Crystal record: Li2Mn3AsO8 (C2/m)

The starting structure is that of Li2Cr3SbO8 (R-3m), with Cr replaced by Mn, and Sb replaced by As.

Method
VASP relaxed the atoms and the lattice in PBE+U, with PBE PAW potentials (Li_sv, O, Mn_pv, As), a 520 eV cutoff, Gaussian smearing of 0.05 eV, U = 3.9 eV on Mn d and 5×5×5 k-points along the computed cell's own vectors. r2SCAN was run once at that geometry, with no U, from the same starting spins. The spins are collinear and spin–orbit coupling is left out, so no moment has an orbital part. An atom's moment is the part within a sphere round it, so the atoms' moments needn't add up to the cell's. In a test, such moments on V to Ni lay typically 0.2 to 0.4 μB from measured ordered moments. In a test, a search of spin orders like the one below ended with antiparallel spins for three in four known antiferromagnets, and with parallel ones for seven in eight ferromagnets.

Computing times, on virtual CPUs of a shared server
Method | k-points | Work | Runs | Total CPU time
PBE+U (VASP) | 5×5×5 | 1 cell of 14 atoms, relaxed | 12 | 2.9 h
r2SCAN (VASP) | 5×5×5 | 1 cell of 14 atoms, fixed geometry | 1 | 31 min
A total includes any relaxation, mostly from another method's geometry, and further runs for band edges, spin states, other properties or references, whose cells and meshes can differ.

A machine-learned potential finds that the relaxed structure, once disturbed, distorts and gains about 18 meV per atom or more. The PBE+U formation energy is against the pure elements, each relaxed by the same method but with no U on Mn. It includes the fitted corrections of Wang et al. (2021) that the Materials Project uses: −0.687 eV for each O and −1.668 eV for each Mn. In a test on known compounds, such values lay typically 0.05 eV per atom from measured enthalpies, and over 0.18 in one case of ten. It doesn't show whether the crystal is stable against other compounds.

Structure
The crystal is monoclinic, C2/m (No. 12), with a = 10.066 Å, b = 6.119 Å, c = 6.087 Å, β = 126.2°. These and the sites are of the conventional cell, and the computed one has 14 atoms.

Element | Site | Position | Spin moment in PBE+U (μB) | Spin moment in r2SCAN (μB)
Li | 4i | 0.1332, 0, 0.4068 | 0.00 | 0.00
O | 4i | 0.7349, 0, 0.1932 | −0.01 | 0.00
O | 4i | 0.2758, 0, 0.2849 | 0.07 | 0.10
O | 8j | 0.4901, 0.2183, 0.2624 | −0.04 | −0.04
Mn | 4e | 1/4, 1/4, 0 | 3.87 | 3.74
Mn | 2b | 0, 1/2, 0 | −3.83 | −3.69
As | 2d | 0, 1/2, 1/2 | 0.02 | 0.02

Results
Property | Method and value
Net spin moment of the 14-atom cell | PBE+U gives 4.00 μB, r2SCAN gives 4.00 μB
Formation energy | PBE+U gives −2.062 eV/atom
Volume | PBE+U gives 10.81 Å³ per atom

In PBE+U the state given has antiparallel spins that don't cancel, and a gap at the computed k-points. Its spins started with sizes of 5 μB on Mn. The crystal was first relaxed from a start with parallel spins, and two other patterns of signs were then tried at that geometry. The lower lay 10 meV per atom of Mn below the first state, so it was relaxed in its turn and is the one given. The first had parallel spins, with a net moment of 12.00 μB for this cell. So small a difference leaves the true order open. The relaxation kept the symmetry of the atoms and their starting spins. Any distortions of under 0.02 Å were then averaged out. The crystal started in the space group R-3m and ended in C2/m. That change may belong to this one state at 0 K, and need not be seen in a sample.